Relaxed structures: Y3CoAlS7

In Y3CoAlS7, every Al atom was replaced by Sc, Ga or In. Each began in the structure of Y3CoAlS7, and the atoms and the lattice relaxed within its symmetry.

Y3CoAlS7 (P63), spin-polarized, relaxed in PBEsol (VASP):
{"group": "P6_3", "cell": {"a": 9.372, "c": 6.068}, "sites": [["Al", "2b", "1/3", "2/3", 0.4259], ["Co", "2a", 0, 0, 0.3409], ["S", "2b", "1/3", "2/3", 0.7913], ["S", "6c", 0.0837, 0.5623, 0.2745], ["S", "6c", 0.0974, 0.2231, 0.5938], ["Y", "6c", 0.1594, 0.3743, 0.0004]]}

Y3CoScS7 (P63), held on the lattice of Y3CoAlS7, spin-polarized, relaxed in PBEsol (VASP):
{"group": "P6_3", "cell": {"a": 9.37, "c": 6.07}, "sites": [["Co", "2a", 0, 0, 0.3367], ["S", "2b", "1/3", "2/3", 0.8269], ["S", "6c", 0.0739, 0.563, 0.2618], ["S", "6c", 0.0948, 0.2234, 0.5894], ["Sc", "2b", "1/3", "2/3", 0.4393], ["Y", "6c", 0.1536, 0.3719, 0.0027]]}
